Relaxed structures: SnGe3Br8

Biaxial strain was applied to SnGe3Br8 in the (0001) plane. Positive strain is tensile. The atoms and the rest of the lattice relaxed, so that the only stress is the imposed one.

SnGe3Br8 (P-6m2), -1.5% biaxial strain in the (0001) plane, relaxed in rev-vdW-DF2 (Quantum ESPRESSO):
{"group": "P-6m2", "cell": {"a": 3.864, "c": 29.642}, "sites": [["Br", "2h", "1/3", "2/3", 0.0668], ["Br", "2h", "1/3", "2/3", 0.1925], ["Br", "2h", "1/3", "2/3", 0.3128], ["Br", "2h", "1/3", "2/3", 0.4398], ["Ge", "1b", 0, 0, 0.5], ["Ge", "2g", 0, 0, 0.2527], ["Sn", "1a", 0, 0, 0]]}

SnGe3Br8 (P-6m2), -3% biaxial strain in the (0001) plane, relaxed in rev-vdW-DF2 (Quantum ESPRESSO):
{"group": "P-6m2", "cell": {"a": 3.805, "c": 29.735}, "sites": [["Br", "2h", "1/3", "2/3", 0.0675], ["Br", "2h", "1/3", "2/3", 0.1922], ["Br", "2h", "1/3", "2/3", 0.3134], ["Br", "2h", "1/3", "2/3", 0.4394], ["Ge", "1b", 0, 0, 0.5], ["Ge", "2g", 0, 0, 0.2528], ["Sn", "1a", 0, 0, 0]]}

SnGe3Br8 (P-6m2), -4.5% biaxial strain in the (0001) plane, relaxed in rev-vdW-DF2 (Quantum ESPRESSO):
{"group": "P-6m2", "cell": {"a": 3.746, "c": 29.847}, "sites": [["Br", "2h", "1/3", "2/3", 0.0681], ["Br", "2h", "1/3", "2/3", 0.1919], ["Br", "2h", "1/3", "2/3", 0.314], ["Br", "2h", "1/3", "2/3", 0.4389], ["Ge", "1b", 0, 0, 0.5], ["Ge", "2g", 0, 0, 0.253], ["Sn", "1a", 0, 0, 0]]}

SnGe3Br8 (P-6m2), -4.5% biaxial strain in the (0001) plane, other dimensions held, relaxed in rev-vdW-DF2 (Quantum ESPRESSO):
{"group": "P-6m2", "cell": {"a": 3.746, "c": 29.521}, "sites": [["Br", "2h", "1/3", "2/3", 0.0688], ["Br", "2h", "1/3", "2/3", 0.1922], ["Br", "2h", "1/3", "2/3", 0.3154], ["Br", "2h", "1/3", "2/3", 0.4384], ["Ge", "1b", 0, 0, 0.5], ["Ge", "2g", 0, 0, 0.2538], ["Sn", "1a", 0, 0, 0]]}
